Computed properties of Sc4Si3GeO14 (R-3m)

This crystal was modelled from Sc2Si2O7 (Fd-3m) by replacing 25% of the Si by Ge in an ordered pattern.

We optimised the atoms and lattice with plane-wave r2SCAN in VASP, keeping the symmetry. We then ran the hybrid HSE06 (VASP) and OFR2 (VASP) on the result. For comparison we relaxed it with PBEsol (VASP).

Computing times, on virtual CPUs of a shared Intel Xeon server
Method | k-points | One run
r2SCAN (VASP) | 4×4×4 | 4.8 min on 2 CPUs
PBEsol (VASP) | 4×4×4 | 3.4 min on 1 CPU
OFR2 (VASP) | 4×4×4 | 6.2 min on 1 CPU
r2SCAN0 (VASP) | 2×2×2 | 5.9 min on 8 CPUs
HSE06 (VASP) | 2×2×2 | 5.4 min on 8 CPUs
One run is the wall time to compute the 22-atom cell from scratch, at fixed geometry with those k-points, plus any analysis of its bands, orbitals and charges, which differs between methods.

Optical values are for the mean permittivity over polarisations, from direct transitions, broadened by 0.1 eV or more, and lack excitons, local fields and phonons. They have a k-mesh of their own (6×6×6), which can leave them a few per cent off. For HSE06 they come from the transitions of r2SCAN, all moved by the difference between the direct gaps, which can jump by a few tenths of an eV where that gap changes its k-point or its bands. The onset of absorption is not the band gap. In tests on known crystals, it was typically 23% too low in PBEsol and 8% too low in r2SCAN, but 9% too high with the hybrid HSE06. In tests on transparent crystals, the index at 589 nm was typically 11% too high in PBEsol and 6% too high in r2SCAN, and 3 or 4% off with the hybrid HSE06. In tests on known crystals, the index and extinction at 193 nm were typically 0.1 off, and at times 0.6. A method whose gap is too narrow can find absorption in a crystal that is really transparent at that wavelength. OFR2 is an orbital-free form of r2SCAN, made for metals, which takes the density's Laplacian in place of the kinetic energy density. OFR2 typically makes a semiconductor's gap 1.0 eV too narrow.

Trigonal, R-3m (No. 166, hexagonal axes), with a = 6.621 Å, c = 16.319 Å
O 6c (0, 0, 0.1240), 18h (0.0531, 0.5266, 0.1077), 18h (0.4023, 0.2012, 0.0212)
Ge 3b (0, 0, 1/2)
Si 9e (0, 1/2, 0)
Sc 3a (0, 0, 0), 9d (0, 1/2, 1/2)

Sc has 8 O at 2.02 to 2.41 Å; Si has 6 O at 1.78 Å; Ge has 6 O at 1.87 Å.

Property | r2SCAN | HSE06 | PBEsol | OFR2
Band gap (eV) | 4.12 | 5.46 | 3.63 | 3.74
Formation energy (eV/atom) | −3.262 | n/a | −3.110 | n/a
Volume per atom (Å³) | 9.39 | n/a | 9.36 | n/a
Onset of strong absorption (10 per μm), in eV | 5.19 | 6.43 | 4.69 | 4.77
Reflectance at 589 nm (%) | 12.2 | 10.5 | 14.3 | 13.7
Refractive index at 589 nm | 2.07 | 1.96 | 2.21 | 2.18
Extinction coefficient at 193 nm | 0.97 | 0.15 | 1.16 | 1.02
Harmonic-mean hole mass (m_e) | 1.50 | n/a | 1.47 | n/a

In r2SCAN the gap is indirect; the valence edge is mainly O p; the conduction edge is mainly Sc d.